Relaxed structures: Mo2Ir3Co3

In Mo2Ir3Co3, every Mo atom was replaced by Ta or W. Each began in the structure of Mo2Ir3Co3, and the atoms and the lattice relaxed within its symmetry.

Ta2Ir3Co3 (Pm), relaxed in PBEsol (VASP):
{"group": "Pm", "cell": {"a": 5.331, "b": 4.286, "c": 5.349, "beta": 119.8}, "sites": [["Co", "1a", 0.0185, 0, 0.5126], ["Co", "1a", 0.5056, 0, 0.9944], ["Co", "1b", 0.6647, 0.5, 0.8375], ["Ir", "1a", 0.5123, 0, 0.5175], ["Ir", "1b", 0.1762, 0.5, 0.3484], ["Ir", "1b", 0.1844, 0.5, 0.8361], ["Ta", "1a", 0.0018, 0, 0.0027], ["Ta", "1b", 0.6777, 0.5, 0.333]]}

W2Ir3Co3 (Pm), spin-polarized, relaxed in PBEsol (VASP):
{"group": "Pm", "cell": {"a": 5.295, "b": 4.217, "c": 5.308, "beta": 119.54}, "sites": [["Co", "1a", 0.0094, 0, 0.5043], ["Co", "1a", 0.5155, 0, 0.0061], ["Co", "1b", 0.6728, 0.5, 0.8438], ["Ir", "1a", 0.5144, 0, 0.5169], ["Ir", "1b", 0.1703, 0.5, 0.3437], ["Ir", "1b", 0.1821, 0.5, 0.8367], ["W", "1a", 0.9995, 0, 0.9999], ["W", "1b", 0.6772, 0.5, 0.3307]]}

Ta2Ir3Co3 (Pm), held on the lattice of Mo2Ir3Co3, relaxed in r2SCAN (VASP):
{"group": "Pm", "cell": {"a": 5.34, "b": 4.27, "c": 5.344, "beta": 119.84}, "sites": [["Co", "1a", 0.0195, 0, 0.5128], ["Co", "1a", 0.5065, 0, 0.9944], ["Co", "1b", 0.6637, 0.5, 0.8378], ["Ir", "1a", 0.5131, 0, 0.5176], ["Ir", "1b", 0.1748, 0.5, 0.3476], ["Ir", "1b", 0.1845, 0.5, 0.8366], ["Ta", "1a", 0.0013, 0, 0.0022], ["Ta", "1b", 0.6779, 0.5, 0.3333]]}

Ta2Ir3Co3 (Pm), held on the lattice of Mo2Ir3Co3, relaxed in PBEsol (VASP):
{"group": "Pm", "cell": {"a": 5.284, "b": 4.206, "c": 5.299, "beta": 119.6}, "sites": [["Co", "1a", 0.0173, 0, 0.5124], ["Co", "1a", 0.506, 0, 0.9949], ["Co", "1b", 0.6654, 0.5, 0.8382], ["Ir", "1a", 0.5128, 0, 0.5177], ["Ir", "1b", 0.1765, 0.5, 0.3483], ["Ir", "1b", 0.1846, 0.5, 0.8361], ["Ta", "1a", 0.0002, 0, 0.0026], ["Ta", "1b", 0.6785, 0.5, 0.3319]]}
